SnInAsSe (P3m1)

The starting structure is a calculated one from the Alexandria database (agm005191157).

Structure relaxed by r2SCAN+D3(BJ) in the program VASP. Also run on that structure: the hybrid HSE06+D3(BJ) (VASP).

Computing times, on virtual CPUs of a shared Intel Xeon server
Method | k-points | One run
r2SCAN+D3(BJ) (VASP) | 9×9×4 | not given
TASK (GPAW) | 9×9×4 | 72 s on 2 CPUs
r2SCAN+rVV10 (VASP) | 9×9×4 | not given
HSE06+D3(BJ) (VASP) | 5×5×2 | not given
One run is the wall time to compute the 4-atom cell from scratch, at fixed geometry with those k-points, plus any analysis of its bands, orbitals and charges, which differs between methods.

A mobility here is the drift mobility that phonons alone allow, with no impurities, defects or alloy disorder; a Hall mobility can be 0.6 to 2 times that. It is from the Boltzmann equation at the r2SCAN+D3(BJ) geometry, with bands fitted to a separate HSE06 run and spin–orbit coupling added. The phonons and couplings are PBEsol's, as the program for them takes no meta-GGA. The phonons are adjusted to match the speeds of sound and zone-centre vibrations of r2SCAN+D3(BJ) (VASP), and PBEsol's permittivity is lowered by a rule tuned to measured ones. In tests with r2SCAN the mobility was 0.7 to 1.2 times the highest measured one for the purest crystals (Si, Ge, GaAs and InP). Across 33 crystals this ratio was typically 1.3, as it was with PBEsol, and between 0.8 and 5 in four cases out of five. A change of under about 10% can be numerical.

Property | r2SCAN+D3(BJ) | HSE06+D3(BJ)
Band gap (eV) | 0.36 | 0.56
Formation energy (eV/atom) | −0.355 | n/a
Volume per atom (Å³) | 29.22 | n/a
Electron mobility at 300 K (mean over directions), in cm²/(V s) | 2895 | n/a

In r2SCAN+D3(BJ) the gap is indirect. The machine-learned potential PET-OMAD-S+D3(BJ) disagrees on the volume per atom, giving 26.52 Å³. TASK in the program GPAW disagrees on the band gap, giving 0.82 eV.

At 0 K, r2SCAN+D3(BJ) finds no imaginary vibration at the zone centre.

Trigonal, P3m1 (No. 156), with a = 4.058 Å, c = 8.194 Å
As 1b (1/3, 2/3, 0.486)
Se 1c (2/3, 1/3, 0.845)
In 1a (0, 0, 0.996)
Sn 1a (0, 0, 0.338)